Relaxed structures: Ge3O4

Shear strain was applied to Ge3O4 between [100] and [010]. The strain is the decrease of the right angle between them, in hundredths of a radian. Only the atoms relaxed in the strained cells.

Ge3O4 (Pbam), +1.12% shear strain between [100] and [010], relaxed in r2SCAN (VASP):
{"group": "P2/m", "cell": {"a": 7.31, "b": 2.909, "c": 8.507, "beta": 90.64}, "sites": [["Ge", "1a", 0, 0, 0], ["Ge", "1g", 0.5, 0, 0.5], ["Ge", "2n", 0.1387, 0.5, 0.338], ["Ge", "2n", 0.3609, 0.5, 0.8372], ["O", "2m", 0.181, 0, 0.8389], ["O", "2m", 0.3183, 0, 0.3381], ["O", "2n", 0.1241, 0.5, 0.1029], ["O", "2n", 0.3759, 0.5, 0.6016]]}

Ge3O4 (Pbam), +1.12% shear strain between [100] and [010], relaxed in PBEsol (GPAW):
{"group": "P2/m", "cell": {"a": 7.383, "b": 2.922, "c": 8.355, "beta": 90.64}, "sites": [["Ge", "1a", 0, 0, 0], ["Ge", "1g", 0.5, 0, 0.5], ["Ge", "2n", 0.1486, 0.5, 0.3402], ["Ge", "2n", 0.3505, 0.5, 0.8394], ["O", "2m", 0.1697, 0, 0.8287], ["O", "2m", 0.3289, 0, 0.3282], ["O", "2n", 0.1308, 0.5, 0.0989], ["O", "2n", 0.3695, 0.5, 0.5979]]}

Ge3O4 (Pbam), +2.25% shear strain between [100] and [010], relaxed in r2SCAN (VASP):
{"group": "P2/m", "cell": {"a": 7.31, "b": 2.909, "c": 8.507, "beta": 91.29}, "sites": [["Ge", "1a", 0, 0, 0], ["Ge", "1g", 0.5, 0, 0.5], ["Ge", "2n", 0.1384, 0.5, 0.3384], ["Ge", "2n", 0.3607, 0.5, 0.8368], ["O", "2m", 0.1806, 0, 0.8394], ["O", "2m", 0.3178, 0, 0.3376], ["O", "2n", 0.1241, 0.5, 0.1035], ["O", "2n", 0.3759, 0.5, 0.601]]}

Ge3O4 (Pbam), +2.25% shear strain between [100] and [010], relaxed in PBEsol (GPAW):
{"group": "P2/m", "cell": {"a": 7.383, "b": 2.922, "c": 8.356, "beta": 91.29}, "sites": [["Ge", "1a", 0, 0, 0], ["Ge", "1g", 0.5, 0, 0.5], ["Ge", "2n", 0.1481, 0.5, 0.3407], ["Ge", "2n", 0.3502, 0.5, 0.839], ["O", "2m", 0.1691, 0, 0.829], ["O", "2m", 0.3281, 0, 0.328], ["O", "2n", 0.1309, 0.5, 0.0995], ["O", "2n", 0.3697, 0.5, 0.5974]]}

Ge3O4 (Pbam), +3.38% shear strain between [100] and [010], relaxed in r2SCAN (VASP):
{"group": "P2/m", "cell": {"a": 7.311, "b": 2.909, "c": 8.508, "beta": 91.94}, "sites": [["Ge", "1a", 0, 0, 0], ["Ge", "1g", 0.5, 0, 0.5], ["Ge", "2n", 0.1384, 0.5, 0.339], ["Ge", "2n", 0.3607, 0.5, 0.8366], ["O", "2m", 0.1808, 0, 0.8401], ["O", "2m", 0.3175, 0, 0.3372], ["O", "2n", 0.1239, 0.5, 0.1043], ["O", "2n", 0.376, 0.5, 0.6003]]}

Ge3O4 (Pbam), +3.38% shear strain between [100] and [010], relaxed in PBEsol (GPAW):
{"group": "P2/m", "cell": {"a": 7.383, "b": 2.922, "c": 8.356, "beta": 91.94}, "sites": [["Ge", "1a", 0, 0, 0], ["Ge", "1g", 0.5, 0, 0.5], ["Ge", "2n", 0.1476, 0.5, 0.3413], ["Ge", "2n", 0.35, 0.5, 0.8387], ["O", "2m", 0.1687, 0, 0.8293], ["O", "2m", 0.3271, 0, 0.3279], ["O", "2n", 0.1309, 0.5, 0.1001], ["O", "2n", 0.37, 0.5, 0.597]]}
